Relaxed structures: MnN

In MnN, one N atom in 16 was replaced by H or F. All runs used one cell of 32 atoms, in which the atoms and the lattice relaxed.

MnN (Fm-3m), spin-polarized, not the ground state, relaxed in HISS:
{"group": "Fm-3m", "cell": {"a": 4.264}, "sites": [["Mn", "4a", 0, 0, 0], ["N", "4b", 0, 0, 0.5]]}

H substituting for N in MnN (Fm-3m), 1 in 16, spin-polarized, not the ground state, relaxed in r2SCAN:
{"group": "Im-3m", "cell": {"a": 8.372}, "sites": [["H", "2a", 0, 0, 0], ["Mn", "8c", 0.25, 0.25, 0.25], ["Mn", "12d", 0, 0.25, 0.5], ["Mn", "12e", 0, 0, 0.2528], ["N", "6b", 0, 0, 0.5], ["N", "24h", 0, 0.2477, 0.2477]]}

H substituting for N in MnN (Fm-3m), 1 in 16, spin-polarized, not the ground state, relaxed in PBEsol:
{"group": "Im-3m", "cell": {"a": 8.047}, "sites": [["H", "2a", 0, 0, 0], ["Mn", "8c", 0.25, 0.25, 0.25], ["Mn", "12d", 0, 0.25, 0.5], ["Mn", "12e", 0, 0, 0.2437], ["N", "6b", 0, 0, 0.5], ["N", "24h", 0, 0.2488, 0.2488]]}

H substituting for N in MnN (Fm-3m), 1 in 16, spin-polarized, not the ground state, relaxed in HSE06:
{"group": "Im-3m", "cell": {"a": 8.567}, "sites": [["H", "2a", 0, 0, 0], ["Mn", "8c", 0.25, 0.25, 0.25], ["Mn", "12d", 0, 0.25, 0.5], ["Mn", "12e", 0, 0, 0.2536], ["N", "6b", 0, 0, 0.5], ["N", "24h", 0, 0.2394, 0.2394]]}

H substituting for N in MnN (Fm-3m), 1 in 16, spin-polarized, not the ground state, relaxed in HISS:
{"group": "Im-3m", "cell": {"a": 8.58}, "sites": [["H", "2a", 0, 0, 0], ["Mn", "8c", 0.25, 0.25, 0.25], ["Mn", "12d", 0, 0.25, 0.5], ["Mn", "12e", 0, 0, 0.2526], ["N", "6b", 0, 0, 0.5], ["N", "24h", 0, 0.2368, 0.2368]]}

F substituting for N in MnN (Fm-3m), 1 in 16, spin-polarized, not the ground state, relaxed in r2SCAN:
{"group": "Im-3m", "cell": {"a": 8.457}, "sites": [["F", "2a", 0, 0, 0], ["Mn", "8c", 0.25, 0.25, 0.25], ["Mn", "12d", 0, 0.25, 0.5], ["Mn", "12e", 0, 0, 0.2635], ["N", "6b", 0, 0, 0.5], ["N", "24h", 0, 0.2485, 0.2485]]}

F substituting for N in MnN (Fm-3m), 1 in 16, spin-polarized, not the ground state, relaxed in PBEsol:
{"group": "Im-3m", "cell": {"a": 8.123}, "sites": [["F", "2a", 0, 0, 0], ["Mn", "8c", 0.25, 0.25, 0.25], ["Mn", "12d", 0, 0.25, 0.5], ["Mn", "12e", 0, 0, 0.2704], ["N", "6b", 0, 0, 0.5], ["N", "24h", 0, 0.2485, 0.2485]]}

F substituting for N in MnN (Fm-3m), 1 in 16, spin-polarized, not the ground state, relaxed in HSE06:
{"group": "Im-3m", "cell": {"a": 8.597}, "sites": [["F", "2a", 0, 0, 0], ["Mn", "8c", 0.25, 0.25, 0.25], ["Mn", "12d", 0, 0.25, 0.5], ["Mn", "12e", 0, 0, 0.2593], ["N", "6b", 0, 0, 0.5], ["N", "24h", 0, 0.2421, 0.2421]]}

F substituting for N in MnN (Fm-3m), 1 in 16, spin-polarized, not the ground state, relaxed in HISS:
{"group": "Im-3m", "cell": {"a": 8.6}, "sites": [["F", "2a", 0, 0, 0], ["Mn", "8c", 0.25, 0.25, 0.25], ["Mn", "12d", 0, 0.25, 0.5], ["Mn", "12e", 0, 0, 0.2577], ["N", "6b", 0, 0, 0.5], ["N", "24h", 0, 0.2391, 0.2391]]}
